CdCoV2O7 (Ima2)

The starting structure is that of Cd2Nb2O7 (Ima2), with the Cd on one of its sites replaced by Co, and Nb replaced by V.

VASP relaxed the atoms and the lattice in PBE+U, with PBE PAW potentials (O, V_pv, Co, Cd), a 520 eV cutoff, Gaussian smearing of 0.05 eV, U = 3.25 eV on V d, U = 3.32 eV on Co d and 4×4×4 k-points along the computed cell's own vectors. r2SCAN was run once at that geometry, with no U, from the same starting spins. The spins are collinear and spin–orbit coupling is left out, so no moment has an orbital part. An atom's moment is the part within a sphere round it, so the atoms' moments needn't add up to the cell's. In a test, such moments on V to Ni lay typically 0.2 to 0.4 μB from measured ordered moments. In a test, a search of spin orders like the one below ended with antiparallel spins for three in four known antiferromagnets, and with parallel ones for seven in eight ferromagnets.

Computing times, on virtual CPUs of a shared server
Method | k-points | Work | Runs | Total CPU time
PBE+U (VASP) | 4×4×4 | 1 cell of 22 atoms, relaxed | 15 | 6.9 h
r2SCAN (VASP) | 4×4×4 | 1 cell of 22 atoms, fixed geometry | 1 | 98 min
A total includes any relaxation, mostly from another method's geometry, and further runs for band edges, spin states, other properties or references, whose cells and meshes can differ.

The PBE+U formation energy is against the pure elements, each relaxed by the same method but with no U on V or Co. It includes the fitted corrections of Wang et al. (2021) that the Materials Project uses: −0.687 eV for each O, −1.700 eV for each V and −1.638 eV for each Co. In a test on known compounds, such values lay typically 0.05 eV per atom from measured enthalpies, and over 0.18 in one case of ten. It doesn't show whether the crystal is stable against other compounds.

The crystal is orthorhombic (Ima2). Its 22-atom cell in JSON:
{"lattice_angstrom": [[-3.4849, 4.9682, 3.655], [3.4849, -4.9682, 3.655], [3.4849, 4.9682, -3.655]], "species": ["O", "O", "O", "O", "O", "O", "O", "O", "O", "O", "O", "O", "O", "O", "V", "V", "V", "V", "Co", "Co", "Cd", "Cd"], "fractional": [[0.0845, 0.6525, 0.3174], [0.3723, 0.2324, 0.6399], [0.9544, 0.7678, 0.6866], [0.3416, 0.7692, 0.0723], [0.0845, 0.267, 0.9319], [0.7057, 0.2717, 0.3106], [0.9611, 0.3952, 0.6894], [0.5925, 0.7324, 0.3601], [0.9611, 0.7717, 0.0659], [0.6969, 0.2692, 0.9277], [0.3351, 0.767, 0.6826], [0.7057, 0.8952, 0.9341], [0.3351, 0.1525, 0.0681], [0.0812, 0.2678, 0.3134], [0.9829, 0.4797, 0.0032], [0.9881, 0.9881, 0.0], [0.9881, 0.4881, 0.5], [0.4765, 0.9797, 0.9968], [0.4423, 0.4423, 0.0], [0.4423, 0.9423, 0.5], [0.4879, 0.484, 0.5039], [0.9801, 0.984, 0.4961]]}

Spin moments in μB, in the same order of atoms:
PBE+U: −0.02 0.00 0.00 0.00 0.02 0.00 0.00 0.00 0.00 0.00 −0.02 0.00 0.02 0.00 0.00 0.01 −0.01 0.00 2.73 −2.73 0.00 0.00
r2SCAN: −0.04 0.00 0.00 0.00 0.04 0.00 0.00 0.00 0.00 0.00 −0.04 0.00 0.04 0.00 0.00 0.02 −0.02 0.00 2.70 −2.70 0.00 0.00

Property | Method and value
Net spin moment of the 22-atom cell | PBE+U gives 0.00 μB, r2SCAN gives 0.00 μB
Formation energy | PBE+U gives −1.945 eV/atom
Volume | PBE+U gives 11.51 Å³ per atom

In PBE+U the state given has antiparallel spins that cancel, and a gap at the computed k-points. Its spins started with sizes of 0.6 μB on Co. The crystal was first relaxed from a start with parallel spins, and one other pattern of signs was then tried at that geometry. That lay 8 meV per atom of Co below the first state, so it was relaxed in its turn and is the one given. The first had parallel spins, with a net moment of 6.00 μB for this cell. So small a difference leaves the true order open. The relaxation kept the symmetry of the atoms and their starting spins. Any distortions of under 0.02 Å were then averaged out.